Crystal record: YScGa2N4 (R-3m)

This crystal was modelled from YScIn2N4 (R3m; itself made from ScN by substitution) by rearranging the Sc and Y atoms into a pattern of space group R-3m, then replacing In by Ga.

Structure relaxed by PBEsol in the program VASP. Also run on that structure: r2SCAN (VASP). Relaxed separately: the machine-learned potential PET-MAD-S 1.6.

Computing times, on virtual CPUs of a shared server
Method | k-points | One run
PBEsol (VASP) | 5×5×5 | 3.7 min on 2 CPUs
r2SCAN (VASP) | 5×5×5 | 38 min on 2 CPUs
PET-MAD-S 1.6 | n/a | under 1 s on 1 CPU
One run is the wall time to compute the 16-atom cell from scratch, at fixed geometry with those k-points, plus any analysis of its bands, orbitals and charges, which differs between methods.

A machine-learned potential finds that this structure, once disturbed, distorts and gains at least 49 meV per atom.

Property | Method and value
Band gap (eV) | PBEsol gives 0.62, r2SCAN gives 1.12
Formation energy (eV/atom) | PBEsol gives −0.991, PET-MAD-S 1.6 gives −1.068
Volume per atom (Å³) | PBEsol gives 11.08, PET-MAD-S 1.6 gives 11.10
Bulk modulus (GPa) | PET-MAD-S 1.6 gives 203
Harmonic-mean electron mass (m_e) | PBEsol gives 0.304

In PBEsol the gap is indirect; the valence edge is mainly N p; the conduction edge is mainly Y d and Sc d.

At 0 K, PET-MAD-S 1.6 finds it unstable, with imaginary vibration at the zone centre (down to 119i cm⁻¹).

The crystal is trigonal (R-3m). Its primitive cell in extended XYZ format, in Å:
16
Lattice="-1.5874 2.7495 0 3.1748 0 0 0 -1.833 -20.3057" pbc="T T T"
N 1.587 0.916 -1.406
N 0 0 -11.548
N 1.587 -0.916 -13.917
N 0 0 -3.764
N 1.587 0.916 -16.286
N 0 1.833 -6.122
N 1.587 0.916 -8.999
N 0 0 -18.835
Sc 1.587 -0.916 -17.54
Sc 1.587 -0.916 -10.294
Y 0 0 -7.539
Y 1.587 0.916 -20.295
Ga 1.587 0.916 -12.715
Ga 0 1.833 -2.562
Ga 1.587 0.916 -4.966
Ga 0 0 -15.119